Relaxed structures from a DFT study of interstitial Ti in HfZrO4 (Cmmm)

They can include metastable forms and reference structures, such as a clean host or a free molecule. Learned potentials proposed many of the starting structures, and made any amorphous part.

A periodic cell (Hf12O48TiZr12, charge +4), relaxed in r2SCAN:
73
Lattice="6.855 -6.8707 0 -6.855 -6.8707 0 0 0 -9.7154" pbc="T T T"
Hf 3.366 -10.283 -9.699
O -1.378 -10.244 -9.686
Hf -6.785 -6.903 -9.681
O -4.723 -6.866 -9.666
Hf 0.08 -6.9 -9.697
O 4.824 -6.943 -9.686
O 1.316 -3.453 -9.668
Hf 3.376 -3.411 -9.678
O 0.007 -12.427 -8.098
Zr 0.028 -10.317 -8.098
O -3.441 -8.965 -8.096
O 3.364 -8.977 -8.098
O 0.084 -8.209 -8.099
Zr -3.294 -6.866 -8.097
Zr 3.419 -6.868 -8.098
O 0.014 -5.604 -8.095
O 3.439 -4.759 -8.097
O -3.423 -4.711 -8.096
Zr -0.114 -3.442 -8.096
O 0.033 -1.349 -8.095
Hf 3.367 -10.276 -6.493
O -1.376 -10.244 -6.507
Hf -6.787 -6.897 -6.513
O -4.725 -6.865 -6.529
Hf 0.08 -6.908 -6.494
O 4.821 -6.942 -6.506
O 1.316 -3.451 -6.527
Hf 3.379 -3.414 -6.515
O 1.301 -10.302 -6.435
O -2.01 -6.97 -6.431
O 2.147 -6.886 -6.433
O -1.398 -3.346 -6.431
O -0.005 -5.517 -4.954
O -3.402 -4.801 -4.959
O -0.038 -12.439 -4.876
Zr -0.152 -10.414 -4.912
Zr -3.466 -6.938 -4.905
Zr 3.6 -6.766 -4.91
O 3.481 -4.746 -4.877
Zr 0.056 -3.379 -4.902
O -3.473 -9.001 -4.848
O 0.065 -1.315 -4.849
O 3.154 -8.987 -4.601
O 0.295 -8.206 -4.597
O 1.337 -10.445 -3.239
O -1.375 -10.286 -3.24
Ti 1.73 -8.595 -3.222
Hf -6.801 -6.883 -3.24
O 4.82 -6.9 -3.239
O -4.75 -6.805 -3.239
O -2.118 -6.764 -3.241
O 2.113 -6.744 -3.237
Hf -0.17 -6.521 -3.243
Hf -3.24 -3.808 -3.243
O -1.294 -3.546 -3.24
O 1.341 -3.505 -3.238
Hf 3.392 -3.432 -3.24
O 3.153 -8.985 -1.875
O 0.299 -8.211 -1.879
O -0.04 -12.443 -1.601
Zr -0.159 -10.423 -1.565
O -3.471 -9 -1.631
Zr -3.464 -6.936 -1.575
Zr 3.606 -6.759 -1.563
O 3.486 -4.743 -1.602
Zr 0.052 -3.381 -1.576
O 0.065 -1.317 -1.631
O -0.005 -5.519 -1.529
O -3.402 -4.799 -1.523
O 1.3 -10.304 -0.047
O -2.01 -6.967 -0.047
O 2.146 -6.881 -0.047
O -1.399 -3.348 -0.047

A periodic cell (Hf12O48TiZr12, charge +3, atomic moments summing to 0.9 μB), relaxed in r2SCAN:
73
Lattice="6.855 -6.8707 0 -6.855 -6.8707 0 0 0 -9.7154" pbc="T T T"
O 1.414 -10.219 -9.701
O -4.823 -6.969 -9.698
O 4.734 -6.865 -9.687
O -1.286 -3.451 -9.688
O 0.042 -12.399 -8.193
Zr 3.278 -6.767 -8.158
O -3.451 -4.793 -8.197
Zr 0.173 -3.551 -8.159
Zr -0.005 -10.27 -8.144
O -3.367 -8.994 -8.098
O -0.044 -8.197 -8.098
Zr -3.398 -6.923 -8.147
O 0.058 -5.583 -8.133
O 3.385 -4.736 -8.132
O 3.669 -8.966 -7.917
O -0.225 -1.358 -7.912
Hf 0.132 -13.453 -6.49
O -1.313 -10.376 -6.491
O 1.336 -10.389 -6.49
Hf -3.367 -10.304 -6.49
Hf -0.042 -6.887 -6.492
O 2.041 -6.897 -6.492
O -4.744 -6.802 -6.491
O -2.096 -6.805 -6.491
O 4.737 -6.699 -6.493
Hf -3.534 -3.741 -6.491
O -1.296 -3.625 -6.492
O 1.402 -3.423 -6.489
Ti -1.705 -1.724 -6.495
O 3.672 -8.965 -5.073
O -0.225 -1.354 -5.072
O -3.368 -8.993 -4.881
O -0.043 -8.196 -4.882
O 0.04 -12.399 -4.786
Zr -0.009 -10.268 -4.838
Zr -3.399 -6.923 -4.837
Zr 3.277 -6.769 -4.825
O 0.059 -5.583 -4.85
O -3.45 -4.791 -4.785
O 3.39 -4.738 -4.848
Zr 0.167 -3.55 -4.823
O 1.415 -10.221 -3.282
O -4.823 -6.968 -3.283
O 4.731 -6.868 -3.292
O -1.284 -3.452 -3.293
Hf -3.361 -10.276 -3.218
O -1.298 -10.324 -3.22
O -2.112 -6.865 -3.218
Hf -0.048 -6.912 -3.219
O 2.053 -6.932 -3.219
Hf 6.797 -6.918 -3.241
Hf -3.353 -3.399 -3.239
O 1.394 -3.388 -3.22
O 0.007 -12.48 -1.633
Zr 0.103 -10.334 -1.632
O -3.386 -8.959 -1.634
O 3.518 -8.967 -1.633
O -0.023 -8.23 -1.633
Zr -3.518 -6.852 -1.629
Zr 3.457 -6.856 -1.629
O 0.003 -5.568 -1.632
O 3.443 -4.75 -1.633
O -3.416 -4.71 -1.634
Zr -0.013 -3.464 -1.633
O -0.07 -1.35 -1.633
Hf -3.36 -10.275 -0.047
O -1.297 -10.325 -0.045
O -2.11 -6.867 -0.047
Hf -0.047 -6.914 -0.045
O 2.05 -6.933 -0.046
Hf 6.798 -6.918 -0.022
Hf -3.352 -3.394 -0.018
O 1.396 -3.388 -0.047

A periodic cell (Hf12O48TiZr12, charge +1, atomic moments summing to 0.8 μB), relaxed in r2SCAN:
73
Lattice="6.855 -6.8707 0 -6.855 -6.8707 0 0 0 -9.7154" pbc="T T T"
Hf 0.024 -13.695 -9.704
O 1.328 -10.282 -9.702
Hf 3.405 -10.312 -9.704
O -4.751 -6.854 -9.702
O 4.794 -6.803 -9.702
O -1.364 -3.464 -9.7
O 0.023 -12.378 -8.102
Zr -0.046 -10.266 -8.103
O -3.405 -9.005 -8.101
O 3.432 -8.978 -8.101
O -0.021 -8.136 -8.104
Zr -3.378 -6.874 -8.103
Zr 3.43 -6.872 -8.105
O 0.061 -5.508 -8.104
O -3.448 -4.762 -8.104
O 3.368 -4.76 -8.102
Zr 0.003 -3.397 -8.105
O -0.001 -1.29 -8.103
Hf 0.024 -13.695 -6.5
O -1.379 -10.39 -6.469
O 1.327 -10.285 -6.505
Hf 3.406 -10.316 -6.502
O -4.752 -6.857 -6.504
O 2.103 -6.868 -6.469
Hf 0.037 -6.809 -6.488
O 4.793 -6.803 -6.505
O -2.046 -6.749 -6.47
O -1.361 -3.468 -6.502
Hf 3.392 -3.458 -6.486
O 1.326 -3.398 -6.466
O -3.366 -8.917 -4.968
O -0.055 -8.223 -4.97
Zr 0.005 -10.335 -4.882
O 3.496 -8.99 -4.901
Zr 3.493 -6.911 -4.881
Zr -3.432 -6.806 -4.884
Zr -0.063 -3.362 -4.877
O -0.067 -1.281 -4.9
O 0.051 -12.411 -4.845
O -3.476 -4.729 -4.844
O 0.192 -5.546 -4.718
O 3.233 -4.727 -4.711
Hf 3.408 -10.254 -3.247
O -1.332 -10.236 -3.244
O 1.334 -10.215 -3.244
Hf -3.378 -10 -3.242
O 2.097 -7.174 -3.247
Hf -0.05 -7.135 -3.247
Hf -6.833 -6.886 -3.247
O -4.758 -6.926 -3.246
O -2.094 -6.903 -3.246
O 4.797 -6.809 -3.247
Ti 1.718 -5.137 -3.248
O -1.367 -3.46 -3.245
O 1.333 -3.101 -3.238
O 0.192 -5.542 -1.778
O 3.241 -4.723 -1.775
O 0.051 -12.412 -1.647
Zr 0.003 -10.335 -1.606
O 3.5 -8.99 -1.591
Zr 3.493 -6.907 -1.614
Zr -3.431 -6.805 -1.608
O -3.474 -4.727 -1.645
Zr -0.066 -3.36 -1.611
O -0.068 -1.279 -1.591
O -3.369 -8.914 -1.519
O -0.058 -8.222 -1.524
O -1.38 -10.39 -0.021
O 2.104 -6.871 -0.025
O -2.046 -6.75 -0.022
Hf 0.038 -6.812 -0.003
Hf 3.393 -3.462 -0.006
O 1.326 -3.402 -0.024

A periodic cell (Hf12O48TiZr12), relaxed in r2SCAN:
73
Lattice="6.855 -6.8707 0 -6.855 -6.8707 0 0 0 -9.7154" pbc="T T T"
Hf -6.807 -6.877 -9.704
Hf -0.029 -6.851 -9.706
O -2.104 -6.785 -9.67
O -1.317 -3.501 -9.67
Hf -3.389 -3.432 -9.708
Hf 3.388 -3.405 -9.702
O -1.395 -10.333 -9.598
O 4.831 -6.818 -9.6
O 0.097 -12.389 -8.112
Zr 0.065 -10.281 -8.097
O -3.43 -8.977 -8.077
O 3.449 -8.975 -8.095
O -0.009 -8.176 -8.092
Zr -3.463 -6.856 -8.086
Zr 3.37 -6.872 -8.101
O 0.055 -5.532 -8.082
O 3.341 -4.763 -8.111
O -3.479 -4.748 -8.087
Zr 0.042 -3.423 -8.09
O 0.007 -1.303 -8.078
Hf -0.029 -13.704 -6.479
Hf -3.394 -10.318 -6.479
O -1.306 -10.327 -6.479
O 1.379 -10.26 -6.477
O -4.798 -6.869 -6.479
Hf -0.029 -6.85 -6.477
O 2.056 -6.892 -6.481
O -2.098 -6.835 -6.48
O 4.74 -6.824 -6.48
Hf -3.392 -3.43 -6.48
O -1.322 -3.446 -6.477
O 1.377 -3.411 -6.478
Zr 0.063 -10.28 -4.859
O -3.427 -8.976 -4.88
O 3.445 -8.975 -4.865
O -0.015 -8.177 -4.864
Zr -3.463 -6.857 -4.868
Zr 3.368 -6.87 -4.859
O 0.059 -5.532 -4.87
O -3.475 -4.748 -4.874
Zr 0.042 -3.425 -4.87
O 0.011 -1.304 -4.88
O 0.093 -12.389 -4.845
O 3.338 -4.763 -4.847
O -1.396 -10.332 -3.359
O 4.831 -6.819 -3.359
Hf -6.808 -6.878 -3.254
O -2.103 -6.78 -3.29
O -1.316 -3.494 -3.286
Hf -3.391 -3.431 -3.251
Hf 3.387 -3.404 -3.256
O -4.758 -6.893 -3.211
Hf -0.032 -6.851 -3.25
O 1.338 -3.387 -3.21
O 1.337 -10.121 -3.095
O 2.103 -7.036 -3.099
O -0.061 -12.436 -1.621
Zr -0.29 -10.341 -1.621
O -3.359 -8.969 -1.622
O 3.79 -9.003 -1.624
Ti 1.717 -8.573 -1.623
O -0.36 -8.148 -1.617
Zr -3.356 -6.843 -1.62
Zr 3.727 -6.81 -1.622
O 0.04 -5.54 -1.621
O -3.46 -4.742 -1.622
O 3.494 -4.716 -1.622
Zr -0.062 -3.439 -1.623
O -0.064 -1.313 -1.62
O 1.334 -10.117 -0.145
O 2.1 -7.032 -0.148
O -4.757 -6.894 -0.033
O 1.338 -3.387 -0.03

A periodic cell (Hf24O96TiZr24, charge +4), relaxed in r2SCAN:
145
Lattice="-13.71 0 0 -6.855 -6.8707 9.7154 -6.855 6.8707 9.7154" pbc="T T T"
O -2.049 0.002 0.102
Zr -3.47 -0.057 1.659
Zr -10.316 -0.012 1.651
O -15.819 0.001 3.204
Hf -13.716 0.046 3.231
O -8.941 0.006 3.232
O -4.782 -0.036 3.249
O -11.639 -0.007 3.25
Hf -6.864 -0.007 3.279
O -10.269 -2.134 4.832
O -13.727 -1.308 4.832
O -10.346 2.087 4.838
Zr -13.714 -3.399 4.858
Zr -6.853 -3.433 4.882
O -17.135 -2.121 4.869
O -6.861 -1.322 4.869
Zr -17.143 -0.01 4.882
Zr -10.282 -0.044 4.858
O -6.838 1.329 4.86
O -13.658 1.36 4.894
O -3.457 2.098 4.862
Hf -10.302 -3.394 6.446
Hf -13.694 -0.049 6.446
Hf -10.185 3.302 6.41
O -15.089 3.428 6.38
O -15.059 -3.465 6.466
O -5.522 -3.453 6.496
Hf -17.148 -3.45 6.488
O -12.373 -3.413 6.481
O -8.219 -3.438 6.463
O -15.777 -0.004 6.464
O -11.623 -0.028 6.48
O -8.938 0.023 6.466
Hf -6.848 0.007 6.487
O -4.764 0.01 6.495
Hf -17.194 3.444 6.457
O -8.194 3.412 6.456
O -5.52 3.448 6.496
O -12.347 3.722 6.732
O -6.994 -5.573 8.096
O -13.71 -5.548 8.095
O -17.135 -4.775 8.096
O -10.285 -4.73 8.095
Zr -13.731 -3.414 8.096
Zr -6.89 -3.43 8.095
O -17.119 -2.121 8.095
O -10.274 -2.115 8.095
O -13.722 -1.327 8.095
O -6.878 -1.321 8.095
Zr -17.107 -0.012 8.095
Zr -10.265 -0.028 8.095
O -13.71 1.286 8.096
O -6.86 1.333 8.095
O -17.007 2.131 8.096
O -10.286 2.106 8.095
Zr -14.105 3.213 8.099
Zr -6.865 3.432 8.097
O -17.085 4.751 8.096
O -10.152 4.764 8.097
Ti -11.996 5.152 8.086
O -13.842 5.537 8.097
O -6.913 5.549 8.096
O -12.35 3.718 9.462
O -11.643 6.582 9.462
O -15.8 -6.854 9.736
O -19.232 -3.452 9.694
O -15.059 -3.465 9.725
Hf -17.148 -3.449 9.703
O -12.373 -3.413 9.711
Hf -10.302 -3.393 9.745
O -8.219 -3.438 9.728
Hf -13.694 -0.05 9.745
O -18.475 0.01 9.695
O -15.777 -0.004 9.727
O -11.623 -0.03 9.71
O -8.937 0.023 9.725
Hf -6.848 0.007 9.703
O -19.231 3.448 9.696
Hf -17.194 3.443 9.734
O -8.195 3.412 9.735
Hf -20.511 6.856 9.735
O -18.475 6.852 9.695
Hf -13.806 -6.747 9.78
Hf -10.19 3.305 9.781
O -15.091 3.427 9.815
O -20.537 -5.54 11.33
O -17.159 -4.77 11.331
O -10.34 -4.801 11.297
Zr -20.56 -3.433 11.306
Zr -13.716 -3.4 11.333
O -17.136 -2.12 11.322
O -20.571 -1.322 11.322
Zr -17.145 -0.009 11.307
Zr -10.28 -0.043 11.332
O -20.548 1.328 11.331
O -13.656 1.359 11.297
O -17.168 2.098 11.33
O -10.301 4.716 11.314
O -13.694 5.583 11.313
O -13.649 -5.53 11.353
O -10.269 -2.134 11.359
O -13.727 -1.309 11.359
O -10.346 2.087 11.353
Zr -20.535 3.441 11.366
Zr -13.673 3.485 11.375
O -17.16 4.743 11.354
O -20.546 5.556 11.354
O -19.216 -3.406 12.945
Hf -17.133 -3.434 12.912
O -12.357 -3.435 12.941
Hf -20.573 -0.007 12.912
O -18.491 -0.037 12.943
O -11.639 -0.007 12.94
O -21.91 3.423 12.948
Hf -17.136 3.383 12.947
O -15.033 3.427 12.919
Hf -10.283 -3.488 12.959
O -21.888 -3.443 12.986
O -15.056 -3.449 12.959
O -22.65 0.006 12.959
O -15.818 0.001 12.986
Hf -13.714 0.046 12.959
O -19.212 3.436 12.966
Hf -10.277 3.436 12.995
O -12.359 3.465 12.964
Zr -20.535 -3.386 14.529
Zr -13.678 -3.43 14.541
Zr -17.173 -0.057 14.53
Zr -10.318 -0.012 14.54
O -17.155 -2.155 14.594
O -10.303 -2.128 14.553
O -20.55 -1.288 14.594
O -13.691 -1.314 14.553
O -20.505 1.342 14.553
O -13.684 1.331 14.577
O -17.195 2.069 14.609
O -10.303 2.1 14.576
O -15.761 0.001 16.093
Hf -20.666 0.126 16.126
O -22.657 0.017 16.172
Hf -13.657 -0.015 16.172
O -11.621 -0.018 16.212
O -18.502 -0.293 16.446
Zr -23.986 -0.004 17.812
Zr -16.738 0.215 17.814

A periodic cell (Hf24O96TiZr24, charge +2), relaxed in r2SCAN:
145
Lattice="-13.71 0 0 -6.855 -6.8707 9.7154 -6.855 6.8707 9.7154" pbc="T T T"
Hf -13.69 0.005 0.007
O -2.061 0.025 0.08
Zr -3.481 -0.053 1.627
Zr -10.327 -0.012 1.638
O -15.82 -0.002 3.204
Hf -13.729 0.036 3.232
O -11.646 -0.013 3.248
O -8.949 -0.005 3.227
O -4.79 -0.037 3.241
Hf -6.874 -0.002 3.261
O -10.262 -2.141 4.847
O -13.73 -1.294 4.847
O -10.306 2.078 4.823
O -3.454 2.099 4.847
Zr -13.705 -3.383 4.854
Zr -6.852 -3.428 4.862
O -17.124 -2.119 4.861
O -6.869 -1.316 4.861
Zr -10.287 -0.053 4.854
Zr -3.432 -0.007 4.862
O -6.844 1.331 4.853
O -13.664 1.364 4.871
Hf -10.184 3.301 6.42
O -15.077 3.411 6.386
Hf -17.138 -3.445 6.48
O -15.052 -3.446 6.468
O -12.365 -3.417 6.471
Hf -10.284 -3.447 6.463
O -8.205 -3.444 6.464
O -5.509 -3.433 6.477
O -15.788 0.009 6.464
Hf -13.709 0.012 6.463
O -11.628 -0.018 6.471
O -8.941 0.011 6.468
Hf -6.854 0.01 6.48
O -4.773 -0.001 6.477
Hf -17.159 3.431 6.459
O -8.169 3.399 6.451
O -5.505 3.453 6.482
O -12.307 3.667 6.614
O -6.893 -5.552 8.091
O -13.701 -5.509 8.091
O -17.139 -4.769 8.091
O -10.286 -4.764 8.091
Zr -13.71 -3.387 8.091
Zr -6.861 -3.429 8.089
O -17.123 -2.117 8.091
O -10.279 -2.134 8.091
O -13.713 -1.301 8.091
O -6.87 -1.318 8.091
Zr -17.132 -0.005 8.089
Zr -10.282 -0.048 8.091
O -13.706 1.328 8.092
O -6.854 1.334 8.091
O -17.1 2.118 8.091
O -10.291 2.074 8.091
Zr -13.951 3.375 8.09
Zr -6.84 3.441 8.091
O -10.079 4.702 8.091
O -17.084 4.751 8.09
Ti -11.996 5.153 8.09
O -13.914 5.604 8.09
O -6.909 5.556 8.09
O -12.308 3.666 9.568
O -11.685 6.639 9.568
O -15.824 -6.835 9.731
O -19.22 -3.433 9.704
Hf -17.138 -3.445 9.702
O -15.052 -3.446 9.714
O -12.364 -3.417 9.711
Hf -10.283 -3.446 9.718
O -8.203 -3.444 9.717
O -18.482 -0.001 9.704
O -15.789 0.009 9.717
Hf -13.709 0.011 9.718
O -11.628 -0.019 9.711
O -8.941 0.011 9.714
Hf -6.854 0.01 9.703
Hf -17.157 3.431 9.722
O -8.169 3.399 9.731
O -19.214 3.454 9.699
O -18.489 6.853 9.699
Hf -13.81 -6.738 9.761
Hf -10.183 3.303 9.761
O -15.077 3.412 9.795
O -20.54 -5.534 11.334
O -17.15 -4.766 11.329
O -10.33 -4.799 11.31
Zr -20.56 -3.428 11.319
Zr -13.705 -3.383 11.328
O -17.124 -2.118 11.32
O -10.262 -2.141 11.334
O -20.578 -1.317 11.321
O -13.73 -1.295 11.334
Zr -10.287 -0.052 11.328
Zr -17.142 -0.007 11.319
O -20.553 1.331 11.329
O -13.662 1.364 11.31
O -17.163 2.099 11.333
Zr -13.656 3.487 11.342
O -17.152 4.746 11.344
O -10.266 4.719 11.311
O -20.552 5.56 11.343
O -13.726 5.588 11.311
O -13.686 -5.513 11.358
O -10.306 2.078 11.358
Zr -20.521 3.448 11.353
Hf -10.266 -3.47 12.949
O -19.202 -3.398 12.94
Hf -17.12 -3.434 12.92
O -12.347 -3.422 12.934
Hf -20.583 -0.001 12.92
O -18.5 -0.037 12.94
Hf -13.727 0.034 12.949
O -11.645 -0.013 12.934
O -21.898 3.441 12.943
Hf -17.119 3.4 12.947
O -15.028 3.436 12.919
O -21.884 -3.433 12.977
O -15.044 -3.43 12.953
O -22.658 -0.005 12.954
O -15.818 -0.001 12.978
O -19.202 3.448 12.964
Hf -10.264 3.437 12.977
O -12.347 3.473 12.958
Zr -13.668 -3.423 14.544
Zr -10.325 -0.012 14.544
O -20.542 1.358 14.539
Zr -20.515 -3.382 14.55
O -17.121 -2.152 14.586
O -10.296 -2.124 14.553
O -20.582 -1.283 14.587
O -13.696 -1.311 14.554
Zr -17.189 -0.053 14.55
O -13.685 1.337 14.563
O -17.186 2.072 14.587
O -10.293 2.105 14.568
O -15.771 0.024 16.101
Hf -20.663 0.134 16.136
O -22.679 0.037 16.166
Hf -13.689 0.005 16.175
O -11.633 -0.018 16.198
O -18.54 -0.23 16.329
Zr -24.007 -0.005 17.806
Zr -16.897 0.06 17.805

A periodic cell (Hf24O96TiZr24), relaxed in r2SCAN:
145
Lattice="-13.71 0 0 -6.855 -6.8707 9.7154 -6.855 6.8707 9.7154" pbc="T T T"
O -4.779 0.005 0.012
Zr -10.269 0.005 1.614
Zr -3.419 0.004 1.618
O -8.929 -0.05 3.229
O -15.792 -0.025 3.235
Hf -13.71 -0.009 3.226
O -11.625 -0.024 3.225
Hf -6.849 -0.008 3.238
O -4.771 0.001 3.241
Zr -13.71 -3.37 4.844
Zr -10.281 -0.067 4.844
O -13.758 1.303 4.816
O -6.851 1.321 4.846
O -10.225 2.043 4.754
Zr -6.858 -3.436 4.857
O -17.136 -2.114 4.866
O -10.298 -2.136 4.878
O -13.693 -1.3 4.878
O -6.856 -1.323 4.866
Zr -17.133 -0.001 4.857
O -17.117 2.114 4.857
Zr -13.688 3.416 4.86
O -15.052 -3.464 6.477
O -12.373 -3.483 6.477
Hf -10.282 -3.509 6.477
Hf -17.139 -3.447 6.477
O -8.203 -3.44 6.477
O -5.51 -3.445 6.477
O -15.788 0.004 6.477
O -11.618 0.046 6.476
O -8.939 0.028 6.477
Hf -6.852 0.01 6.477
O -4.771 0.008 6.477
Hf -13.709 0.073 6.477
O -12.346 3.054 6.475
Hf -10.207 3.124 6.477
Hf -17.111 3.432 6.477
O -8.171 3.387 6.477
O -5.488 3.431 6.477
O -15.038 3.477 6.477
O -13.541 5.605 7.95
O -10.452 4.7 7.95
O -6.874 -5.551 8.097
O -17.14 -4.758 8.108
O -10.233 -4.74 8.138
Zr -13.709 -3.37 8.11
Zr -6.858 -3.436 8.096
O -17.136 -2.114 8.088
O -10.298 -2.136 8.075
O -13.693 -1.301 8.075
O -6.855 -1.323 8.087
Zr -10.282 -0.067 8.109
Zr -17.133 -0.001 8.097
O -13.757 1.303 8.139
O -6.851 1.321 8.107
O -17.118 2.114 8.097
Zr -13.687 3.416 8.093
Zr -6.821 3.436 8.099
O -17.151 4.761 8.09
O -6.84 5.545 8.09
O -13.765 -5.479 8.199
O -10.226 2.043 8.2
O -18.487 -6.855 9.723
O -19.22 -3.437 9.713
Hf -17.142 -3.428 9.715
O -15.062 -3.386 9.725
O -12.366 -3.412 9.728
Hf -10.281 -3.427 9.728
O -8.199 -3.411 9.719
O -8.929 -0.051 9.725
Hf -20.559 -0.008 9.714
O -18.481 0.001 9.713
O -15.792 -0.025 9.719
Hf -13.71 -0.01 9.728
O -11.625 -0.025 9.728
O -19.214 3.419 9.723
Hf -17.122 3.441 9.713
O -12.358 3.43 9.728
O -15.055 3.469 9.723
Hf -10.288 3.462 9.717
O -8.207 3.488 9.691
O -15.784 6.817 9.691
Hf -13.703 6.842 9.717
O -8.936 6.836 9.724
Hf -6.869 6.865 9.713
O -20.576 -5.553 11.332
O -13.729 -5.561 11.318
O -10.271 -4.754 11.337
Zr -20.572 -3.441 11.335
Zr -13.722 -3.441 11.339
O -17.152 -2.107 11.334
O -10.287 -2.105 11.348
O -20.55 -1.329 11.334
O -13.705 -1.331 11.348
Zr -17.129 0.005 11.335
Zr -10.269 0.004 11.339
O -13.721 1.317 11.337
O -17.125 2.117 11.332
O -10.262 2.124 11.319
Zr -20.577 3.43 11.329
Zr -13.718 3.429 11.333
O -17.142 4.766 11.322
O -10.296 4.763 11.335
O -20.559 5.54 11.322
O -13.694 5.542 11.335
O -17.117 -4.746 11.351
O -20.585 1.31 11.35
O -12.359 -3.453 12.946
O -21.91 -3.403 12.945
O -19.213 -3.441 12.941
O -18.488 0.004 12.941
O -15.792 -0.035 12.946
O -11.632 0.016 12.946
Hf -17.136 3.444 12.941
O -21.917 3.486 12.944
O -19.221 3.458 12.941
Hf -17.143 -3.408 12.952
O -15.062 -3.383 12.978
Hf -10.268 -3.43 12.956
O -22.639 -0.053 12.978
Hf -20.558 -0.027 12.952
Hf -13.723 -0.006 12.956
O -12.365 3.433 12.957
Hf -10.287 3.442 12.955
O -15.054 3.459 12.95
O -20.621 1.392 14.469
O -17.088 2.131 14.53
Zr -13.677 -3.434 14.569
O -10.296 -2.11 14.579
O -13.696 -1.327 14.579
Zr -17.159 0.018 14.576
Zr -10.315 -0.002 14.57
O -13.729 1.32 14.573
O -10.285 2.113 14.562
O -17.306 -2.17 14.72
O -20.395 -1.266 14.719
Ti -18.851 -1.718 16.192
O -22.675 0.047 16.192
O -15.808 -0.043 16.193
Hf -13.735 0.002 16.192
O -11.648 0.004 16.192
Hf -20.64 0.31 16.192
O -18.501 0.38 16.192
Zr -24.025 -0.002 17.815
Zr -17.158 0.018 17.809

A periodic cell (Hf24O96TiZr24, charge -2), relaxed in r2SCAN:
145
Lattice="-13.71 0 0 -6.855 -6.8707 9.7154 -6.855 6.8707 9.7154" pbc="T T T"
O -4.809 -0.01 0.032
Zr -10.272 -0.026 1.614
Zr -3.416 -0.02 1.554
O -8.926 -0.063 3.235
O -15.791 -0.033 3.229
Hf -13.715 0 3.232
O -11.626 -0.029 3.234
Hf -6.841 -0.015 3.232
O -4.77 -0.014 3.233
Zr -13.707 -3.373 4.844
Zr -10.278 -0.083 4.849
Zr -3.421 -0.013 4.838
O -13.744 1.308 4.824
O -10.206 2.017 4.777
O -10.29 -2.155 4.878
O -17.135 -2.126 4.868
O -13.703 -1.301 4.875
O -6.846 -1.332 4.863
O -6.849 1.313 4.853
O -17.116 2.099 4.855
Zr -6.806 3.431 4.854
Hf -10.282 -3.561 6.477
Hf -17.138 -3.459 6.477
O -15.054 -3.454 6.477
O -12.376 -3.461 6.477
O -8.196 -3.455 6.477
O -5.507 -3.446 6.477
O -15.792 -0.004 6.477
O -11.621 0.016 6.477
O -8.929 -0.016 6.478
Hf -6.843 -0.007 6.477
O -4.766 -0.005 6.477
Hf -13.713 0.079 6.477
O -12.306 3.083 6.475
Hf -10.187 3.179 6.477
Hf -17.09 3.417 6.477
O -8.151 3.417 6.477
O -5.473 3.408 6.477
O -15.032 3.461 6.477
O -13.599 5.615 7.981
O -6.82 -5.55 8.114
O -17.139 -4.77 8.105
O -10.249 -4.758 8.135
Zr -13.706 -3.373 8.11
Zr -6.856 -3.449 8.102
O -10.289 -2.155 8.076
O -17.134 -2.126 8.086
O -13.703 -1.302 8.079
O -6.845 -1.332 8.091
Zr -10.278 -0.082 8.106
Zr -17.131 -0.014 8.116
O -13.743 1.309 8.131
O -6.849 1.313 8.101
O -17.116 2.099 8.099
Zr -6.805 3.431 8.099
Zr -13.649 3.451 8.079
O -10.452 4.647 8.053
O -17.148 4.741 8.092
O -6.819 5.533 8.086
O -13.82 -5.468 8.205
O -10.206 2.017 8.178
Hf -10.278 -3.466 9.706
O -19.216 -3.434 9.715
Hf -17.14 -3.442 9.718
O -15.061 -3.383 9.727
O -12.364 -3.43 9.723
O -8.196 -3.431 9.713
O -8.925 -0.063 9.72
Hf -20.55 -0.015 9.722
O -18.48 -0.014 9.722
O -15.791 -0.033 9.725
Hf -13.715 0 9.722
O -11.626 -0.031 9.72
O -19.202 3.41 9.727
Hf -17.106 3.423 9.722
O -12.349 3.398 9.747
Hf -10.274 3.417 9.719
O -15.048 3.463 9.722
O -8.19 3.463 9.696
O -15.796 6.802 9.703
Hf -13.699 6.848 9.707
O -8.918 6.787 9.719
O -18.49 6.854 9.733
Hf -6.887 6.852 9.712
O -20.579 -5.558 11.328
O -13.738 -5.558 11.332
O -17.112 -4.781 11.322
O -10.26 -4.775 11.336
Zr -20.571 -3.443 11.344
Zr -13.714 -3.443 11.336
O -17.143 -2.137 11.336
O -10.285 -2.132 11.339
O -20.566 -1.334 11.331
O -13.691 -1.339 11.337
Zr -10.272 -0.026 11.341
O -20.591 1.314 11.338
O -13.725 1.312 11.342
O -17.116 2.096 11.334
O -10.259 2.09 11.347
Zr -20.568 3.429 11.333
Zr -13.717 3.427 11.325
O -17.139 4.739 11.331
O -10.287 4.734 11.335
O -20.544 5.533 11.334
O -13.71 5.536 11.337
Zr -17.126 -0.02 11.401
O -19.204 -3.476 12.923
O -12.348 -3.462 12.943
O -21.904 -3.409 12.946
Hf -10.252 -3.449 12.947
O -18.519 -0.017 12.923
O -11.635 -0.015 12.937
O -19.219 3.442 12.946
O -21.916 3.489 12.942
Hf -17.129 -3.454 12.952
O -15.045 -3.408 12.973
O -22.651 -0.07 12.968
O -15.774 -0.087 12.951
Hf -20.555 -0.022 12.962
Hf -13.742 -0.019 12.958
Hf -17.133 3.404 12.964
O -15.052 3.44 12.956
O -12.361 3.436 12.955
Hf -10.286 3.429 12.952
O -20.675 1.404 14.464
O -17.104 2.112 14.534
Zr -20.507 -3.42 14.589
O -17.302 -2.225 14.618
O -10.293 -2.13 14.577
O -13.675 -1.339 14.584
Zr -10.323 -0.021 14.565
O -13.676 1.321 14.556
O -10.283 2.1 14.564
Zr -13.711 3.421 14.568
O -20.45 -1.255 14.688
Zr -17.192 -0.068 14.687
Ti -18.821 -1.671 16.193
O -22.707 0.021 16.193
Hf -13.72 0.007 16.193
O -11.634 -0.001 16.193
O -15.715 0.104 16.193
Hf -20.678 0.296 16.193
O -18.619 0.459 16.192
Zr -17.191 -0.068 17.7
Zr -24.031 -0.021 17.822
